Computed properties of ZrTaRu (I4mm)

The starting structure is a calculated one from the Alexandria database (agm003160211).

Structure relaxed by r2SCAN in our DFT code. Relaxed separately: PBEsol (our DFT code).

Computing times, on virtual CPUs of a shared AMD EPYC server
Method | k-points | One run
r2SCAN (our DFT code) | 12×12×12 | 48 s on 1 CPU
PBEsol (our DFT code) | 12×12×12 | 26 s on 1 CPU
r2SCAN+SOC (our DFT code) | 12×12×12 | 75 s on 1 CPU
HSE06 (our DFT code) | 10×10×10 | 48 s on 4 CPUs
HSE12s (our DFT code) | 10×10×10 | 52 s on 4 CPUs
RPA@r2SCAN (VASP) | n/a | not given
PBEsol+DMFT (w2dynamics) | 16×16×16 | not given
One run is the wall time to compute the 3-atom cell from scratch, at fixed geometry with those k-points, plus any analysis of its bands, orbitals and charges, which differs between methods. The RPA's time for a cell covers about twenty starts of its program, on the primitive cell and several k-meshes, which count as one run. DMFT's k-points and times are for primitive cells, which can have fewer atoms, and one run covers its bands and all the iterations of its loop.

The plasma energy is the unscreened one, from the bands' slopes on the Fermi surface, which was sampled on a fine grid of its own, and not on the k-mesh. It is not the plasmon's energy, which is shifted by transitions between bands. Among metals that have been measured, Drude fits to optical data mostly come within 10% of such values for simple and noble metals. They are up to about 40% lower for transition metals and their compounds, and lower still for strongly correlated ones. The mean over directions is a root mean square. Spin-orbit coupling can matter with Ta: in tests on metals with 5d elements, it lowered the plasma energy by 5% typically and 17% at most. The resistivity is only the part that phonons cause in a perfect, ordered crystal, by the Boltzmann equation with harmonic phonons and no thermal expansion. In tests, half of 74 compounds measured 1.1 to 2 times r2SCAN's value, or 1.2 to 2.1 times PBEsol's, in part from their defects. A quarter measured more, carbides often several times as much, and a few about a third less than was computed. Spin-orbit coupling is left out, and can matter with Ta: in tests with Ta, W, Re, Ir and Pt, leaving it out put the resistivity 4 to 36% low. The mean over directions is the inverse of the mean conductivity, and is near a polycrystal's value.

The crystal is tetragonal (I4mm). Its primitive cell in fractional coordinates:
a, b, c = 3.202, 3.202, 5.649 Å; α, β, γ = 106.46°, 73.54°, 90°
Zr 0.0005 0.9995 0.999
Ru 0.6676 0.3324 0.6647
Ta 0.3139 0.6861 0.3721

At 0 K, r2SCAN finds no imaginary vibration in a supercell of 192 atoms. The RPA's numerical error is about 5 meV per atom in a crystal with a clear gap and 15 in one without, or at times three times that, so it doesn't resolve smaller differences. In RPA@r2SCAN (VASP), at the r2SCAN geometry, this crystal's formation energy from the elements is −0.387 eV/atom.

Formation energy (eV/atom): r2SCAN gives −0.411, PBEsol gives −0.358
Volume per atom (Å³): r2SCAN gives 17.68, PBEsol gives 17.28
Resistivity from phonons at 300 K (mean over directions), in μΩ cm: r2SCAN gives 8.5, PBEsol gives 8.6
Drude plasma energy (mean over directions), in eV: r2SCAN gives 4.59, PBEsol gives 4.67

It has no band gap in r2SCAN, and the states at the Fermi level are mainly Zr d, Ta d and Ru d. It has none in HSE06 or HSE12s either. Dynamical mean-field theory (PBEsol+DMFT in w2dynamics; U = 4.7 eV and J = 0.62 eV on Ru d) describes the paramagnet at 600 K. Such results depend on U and J. The paramagnet is a Fermi liquid. It has a mass enhancement of 1.1 and no large unscreened d moment.